Computed properties of IrPdO4 (Cmmm)

IrPdO4 was built from RuPdO4 (Cmmm) by replacing Ru by Ir.

Method
Structure relaxed by r2SCAN in our DFT code. Also run on that structure: the hybrid HSE06 (our DFT code) and PBEsol+SOC (VASP). Relaxed separately: PBEsol (our DFT code).

Computing times, on virtual CPUs of a shared AMD EPYC server
Method | k-points | One run
r2SCAN (our DFT code) | 8×8×11 | 96 s on 1 CPU
r2SCAN (VASP) | 8×8×11 | not given
PBEsol (our DFT code) | 8×8×11 | 76 s on 1 CPU
PBEsol+SOC (VASP) | 8×8×11 | not given
TPSS (VASP) | 8×8×11 | not given
rMS-RPBEl (VASP) | 8×8×11 | not given
HSE06 (our DFT code) | 7×7×9 | 2.9 min on 6 CPUs
One run is the wall time to compute the 6-atom cell from scratch, at fixed geometry with those k-points, plus any analysis of its bands, orbitals and charges, which differs between methods.

r2SCAN tends to overstate a metal's moments. HSE06 tends to make a metal's bands too wide and its moments too large, so a GGA is often nearer to measurement. The density of states is a broadened average over interpolated bands, and can be 20% or more from the value at the Fermi level itself. The spins were started parallel, and another order may lie lower.

Structure
The crystal is orthorhombic, Cmmm (No. 65), with a = 6.359 Å, b = 6.376 Å, c = 3.185 Å. Its sites are O 4h (0.200, 0, 1/2), 4i (0, 0.312, 0); Ir 2c (0, 1/2, 1/2); Pd 2a (0, 0, 0).

Properties
Property | r2SCAN | HSE06 | PBEsol | PBEsol+SOC
Formation energy (eV/atom) | −0.714 | n/a | −0.669 | n/a
Spin moment per atom (μB) | 0.20 | 0.25 | 0.11 | 0.04
Volume per atom (Å³) | 10.76 | n/a | 10.68 | n/a
Density of states at E_F (states/eV per atom) | 0.31 | 0.13 | 0.67 | 0.76
Highest phonon at Γ (cm⁻¹) | n/a | n/a | 720 | n/a

It has no band gap in r2SCAN, and the states at the Fermi level are mainly O p, Ir d and Pd d. It has none in HSE06 either.

Stability
At 0 K, PBEsol finds it unstable, with imaginary vibration at the zone centre (down to 128i cm⁻¹).